CsK3Tl4O4 (P1)

CsK3Tl4O4 was derived from KTlO (C2/m) by replacing 25% of the K by Cs in an ordered pattern.

r2SCAN: meta-GGA DFT (our DFT code), gave the structure
PBEsol: plane-wave DFT (our DFT code), relaxed for itself
PBEsol+D3(BJ): plane-wave DFT (VASP), at the r2SCAN geometry

Computing times, on virtual CPUs of a shared Intel Xeon (Granite Rapids) server
Method | k-points | One run
r2SCAN (our DFT code) | 4×4×4 | 3.4 min on 2 CPUs
PBEsol (our DFT code) | 4×4×4 | 2.9 min on 1 CPU
PBEsol+D3(BJ) (VASP) | 4×4×4 | not given
One run is the wall time to compute the 12-atom cell from scratch, at fixed geometry with those k-points, plus any analysis of its bands, orbitals and charges, which differs between methods.

Spin-orbit coupling is left out of the properties listed below, though the crystal holds Tl.

data_CsK3Tl4O4
_symmetry_space_group_name_H-M 'P1'
_symmetry_Int_Tables_number 1
_cell_length_a 6.992
_cell_length_b 7.328
_cell_length_c 7.333
_cell_angle_alpha 60.06
_cell_angle_beta 83.72
_cell_angle_gamma 68.68
loop_
_atom_site_label
_atom_site_fract_x
_atom_site_fract_y
_atom_site_fract_z
O1 0.5087 0.5216 0.2636
O2 0.5001 0.0119 0.774
O3 0.5088 0.9788 0.2312
O4 0.5017 0.4815 0.7346
Cs1 0.2319 0.2718 0.3893
K1 0.2718 0.7533 0.895
K2 0.7328 0.2427 0.1069
K3 0.7317 0.7439 0.6059
Tl1 0.2877 0.2482 0.8993
Tl2 0.2919 0.7505 0.3945
Tl3 0.7132 0.2449 0.6074
Tl4 0.7197 0.7508 0.0984

At 0 K, r2SCAN finds no imaginary vibration at the zone centre. Its r2SCAN energy of mixing from KTlO and CsTlO in the C2/m structure is +14 meV/atom.

Property | r2SCAN | PBEsol | PBEsol+D3(BJ)
Band gap (eV) | 1.60 | 1.20 | 1.19
Formation energy (eV/atom) | −1.084 | −0.973 | n/a
Volume per atom (Å³) | 25.18 | 24.47 | n/a
Mean static permittivity | 9.9 | 10.6 | n/a

In r2SCAN the gap is indirect; the valence edge is mainly O p and Tl s; the conduction edge is mainly Tl p.